Relaxed structures: Si2N2O

The outermost plane of N on both faces of a (110) film of Si2N2O was replaced by P, As or Sb. The film has 30 atoms in its cell. They relaxed, at the in-plane lattice that an earlier step gave it.

A (110) film of Si2N2O, about 14 Å thick, relaxed in LDA (VASP):
30
Lattice="5.2243 0 0 0 4.8445 0 0 0 25.5486" pbc="T T F"
N 4.084 1.844 6.544
Si 3.723 3.348 6.963
O 2.243 3.941 7.091
N 4.895 4.298 7.689
Si 4.661 1.145 7.941
Si 1.113 3.541 8.233
N 0.929 1.862 8.518
O 3.568 1.325 9.172
Si 2.024 1.113 9.636
N 1.614 4.282 9.7
N 1.842 1.861 11.177
Si 1.457 3.533 11.246
O 5.17 3.794 11.785
N 2.564 4.286 12.334
Si 2.327 1.113 12.655
Si 4.008 3.535 12.894
N 3.771 1.864 13.215
O 1.166 1.371 13.764
Si 4.879 1.11 14.302
N 4.494 4.284 14.371
N 4.722 1.859 15.848
Si 4.312 3.535 15.913
O 2.767 3.747 16.376
N 0.182 4.284 17.031
Si 5.222 1.118 17.315
Si 1.674 3.567 17.608
N 1.441 1.875 17.859
O 4.093 1.518 18.458
Si 2.612 0.926 18.586
N 2.251 4.266 19.004

A (110) film of Si2N2O, about 14 Å thick, with P for the outermost N, relaxed in LDA (VASP):
30
Lattice="5.2243 0 0 0 4.8445 0 0 0 25.4509" pbc="T T F"
P 4.219 1.68 5.736
Si 3.658 3.46 6.697
O 2.154 3.911 7.058
N 4.791 4.263 7.691
Si 4.615 1.142 7.841
Si 1.039 3.539 8.2
N 0.825 1.869 8.502
O 3.438 1.422 8.954
Si 1.959 1.122 9.563
N 1.579 4.29 9.654
N 1.856 1.865 11.114
Si 1.459 3.535 11.197
O 5.178 3.785 11.758
N 2.572 4.287 12.278
Si 2.329 1.113 12.594
Si 4.007 3.535 12.857
N 3.764 1.865 13.173
O 1.157 1.362 13.693
Si 4.877 1.113 14.254
N 4.479 4.288 14.336
N 4.757 1.868 15.797
Si 4.377 3.544 15.888
O 2.897 3.844 16.497
N 0.286 4.291 16.949
Si 0.072 1.117 17.251
Si 1.72 3.564 17.61
N 1.544 1.841 17.76
O 4.181 1.489 18.393
Si 2.678 1.038 18.754
P 2.117 4.103 19.715

A (110) film of Si2N2O, about 14 Å thick, with As for the outermost N, relaxed in LDA (VASP):
30
Lattice="5.2243 0 0 0 4.8445 0 0 0 25.4509" pbc="T T F"
As 4.36 1.615 5.635
Si 3.638 3.795 6.436
O 2.135 3.849 7.034
N 4.802 4.246 7.651
Si 4.634 1.122 7.882
Si 1.037 3.524 8.19
N 0.832 1.858 8.519
O 3.441 1.39 8.961
Si 1.963 1.104 9.571
N 1.569 4.276 9.649
N 1.861 1.851 11.119
Si 1.458 3.52 11.193
O 5.178 3.765 11.756
N 2.572 4.272 12.274
Si 2.33 1.097 12.598
Si 4.005 3.519 12.853
N 3.764 1.85 13.177
O 1.158 1.343 13.695
Si 4.878 1.097 14.258
N 4.475 4.273 14.332
N 4.767 1.854 15.801
Si 4.373 3.526 15.88
O 2.894 3.812 16.49
N 0.279 4.281 16.932
Si 0.074 1.101 17.261
Si 1.701 3.544 17.569
N 1.534 1.823 17.8
O 4.201 1.426 18.417
Si 2.697 1.373 19.015
As 1.975 4.038 19.816

A (110) film of Si2N2O, about 14 Å thick, with Sb for the outermost N, relaxed in LDA (VASP):
30
Lattice="5.2243 0 0 0 4.8445 0 0 0 25.4509" pbc="T T F"
Sb 4.393 1.583 5.413
Si 3.585 3.907 6.386
O 2.091 3.852 7.023
N 4.763 4.227 7.659
Si 4.641 1.106 7.891
Si 1.007 3.521 8.19
N 0.83 1.852 8.523
O 3.434 1.394 8.947
Si 1.962 1.098 9.57
N 1.558 4.272 9.646
N 1.866 1.846 11.117
Si 1.458 3.514 11.19
O 5.179 3.754 11.758
N 2.574 4.267 12.269
Si 2.331 1.09 12.597
Si 4.005 3.513 12.854
N 3.762 1.845 13.182
O 1.156 1.332 13.693
Si 4.877 1.092 14.261
N 4.47 4.268 14.333
N 4.777 1.85 15.805
Si 4.373 3.52 15.881
O 2.902 3.816 16.504
N 0.281 4.274 16.928
Si 0.104 1.098 17.261
Si 1.695 3.529 17.56
N 1.572 1.805 17.791
O 4.244 1.43 18.428
Si 2.75 1.485 19.065
Sb 1.942 4.005 20.038
